Hexagonal TiMnSn4 from first principles

The starting structure is Materials Project mp-1208338.

Method
VASP relaxed the atoms and the lattice in PBE, with PBE PAW potentials (Ti_pv, Mn_pv, Sn_d), a 520 eV cutoff, Gaussian smearing of 0.1 eV and 6×6×2 k-points along the computed cell's own vectors. The spins are collinear and spin–orbit coupling is left out, so no moment has an orbital part. An atom's moment is the part within a sphere round it, so the atoms' moments needn't add up to the cell's. In a test, such moments on V to Ni lay typically 0.2 to 0.4 μB from measured ordered moments. In a test, a search of spin orders like the one below ended with antiparallel spins for three in four known antiferromagnets, and with parallel ones for seven in eight ferromagnets.

Computing times, on virtual CPUs of a shared Intel Xeon server
Method | k-points | Work | Runs | Total CPU time
PBE (VASP) | 6×6×2 | 1 cell of 18 atoms, relaxed | 5 | 4.4 h
A total includes any relaxation, mostly from another method's geometry, and further runs for band edges, spin states, other properties or references, whose cells and meshes can differ.

The PBE formation energy is against the pure elements, each relaxed by the same method, and has no fitted corrections. In a test on known compounds, such values lay typically 0.05 eV per atom from measured enthalpies, and over 0.18 in one case of ten. It doesn't show whether the crystal is stable against other compounds.

Structure
The crystal is hexagonal, P6222 (No. 180), with a = 5.638 Å, c = 14.129 Å. These and the sites are of the conventional cell, and the computed one has 18 atoms.

Element | Site | Position | Spin moment in PBE (μB)
Ti | 3c | 1/2, 0, 0 | −0.23
Mn | 3a | 0, 0, 0 | 2.93
Sn | 6j | 0.3348, 0.1674, 0.1667 | −0.04
Sn | 6f | 0, 1/2, 0.0508 | −0.03

Results
Net spin moment of the 18-atom cell: PBE gives 7.65 μB
Formation energy: PBE gives −0.113 eV/atom
Volume: PBE gives 21.61 Å³ per atom

In PBE the state given has parallel spins, and no gap or one of under 0.1 eV. Its spins started with sizes of 4 μB on Mn. The crystal was first relaxed from a start with parallel spins, and one other pattern of signs was then tried at that geometry. The first state is the one given. The other had antiparallel spins that don't cancel, with a net moment of 2.45 μB for this cell, and lay 10 meV per atom of Mn above it. So small a difference leaves the true order open. The relaxation kept the symmetry of the atoms and their starting spins. Any distortions of under 0.02 Å were then averaged out.

Experiment
The measured lattice constant a is 5.5537 Å (Tkachuk et al., 2000), while PBE gives 5.638 Å. The measured lattice constant c is 14.0326 Å (Tkachuk et al., 2000), while PBE gives 14.129 Å.